CaCoIn2 (Cmcm)

This crystal was built from SrIrIn2 (Cmcm) by replacing Sr by Ca, then replacing Ir by Co.

VASP relaxed the cell in r2SCAN, with PBE PAW potentials (Ca_sv, Co, In_d), a 450 eV cutoff, Gaussian smearing of 0.1 eV. A copy was also relaxed with PBEsol (GPAW), the machine-learned potential SevenNet-l3i5 and optPBE-vdW (VASP).

Computing times, on virtual CPUs of a shared Intel Xeon server
Method | k-points | One run
r2SCAN (VASP) | 10×10×5 | not given
PBEsol (GPAW) | 10×10×5 | 2.9 min on 8 CPUs
optPBE-vdW (VASP) | 10×10×5 | not given
SevenNet-l3i5 | n/a | under 1 s on 1 CPU
PBEsol+DMFT (w2dynamics) | 8×8×4 | not given
One run is the wall time to compute the 8-atom cell from scratch, at fixed geometry with those k-points, plus any analysis of its bands, orbitals and charges, which differs between methods. DMFT's k-points and times are for primitive cells, which can have fewer atoms, and one run covers its bands and all the iterations of its loop.

The properties listed below are for a state with no moment on Co. optPBE-vdW is a nonlocal van der Waals functional whose exchange was fitted to molecular dimers. The density of states is a broadened average over interpolated bands, and can be 20% or more from the value at the Fermi level itself.

The crystal is orthorhombic (Cmcm). Its primitive cell in extended XYZ format, in Å:
8
Lattice="2.148 -5.2846 0 2.148 5.2846 0 0 0 7.5204" pbc="T T T"
Ca 2.148 -4.66 1.88
Ca 2.148 4.66 5.64
In 2.148 -1.626 0.4
In 2.148 1.626 7.12
In 2.148 1.626 4.16
In 2.148 -1.626 3.36
Co 2.148 2.997 1.88
Co 2.148 -2.997 5.64

Property | Method and value
Formation energy (eV/atom) | r2SCAN gives −0.190, PBEsol gives −0.229, SevenNet-l3i5 gives −0.216, optPBE-vdW gives −0.205
Volume per atom (Å³) | r2SCAN gives 21.34, PBEsol gives 20.64, SevenNet-l3i5 gives 21.82, optPBE-vdW gives 21.86
Bulk modulus (GPa) | SevenNet-l3i5 gives 55
Density of states at E_F (states/eV per atom) | r2SCAN gives 0.76, PBEsol gives 0.80, optPBE-vdW gives 0.82

It has no band gap in r2SCAN, and the states at the Fermi level are mainly Co d. Dynamical mean-field theory (PBEsol+DMFT in w2dynamics; U = 7.3 eV and J = 0.88 eV on Co d) describes the paramagnet at 600 K. Such results depend on U and J. The paramagnet is a Fermi liquid. It has a mass enhancement of 1.5 and no large unscreened d moment.

At 0 K, SevenNet-l3i5 finds no imaginary vibration in a supercell of 64 atoms.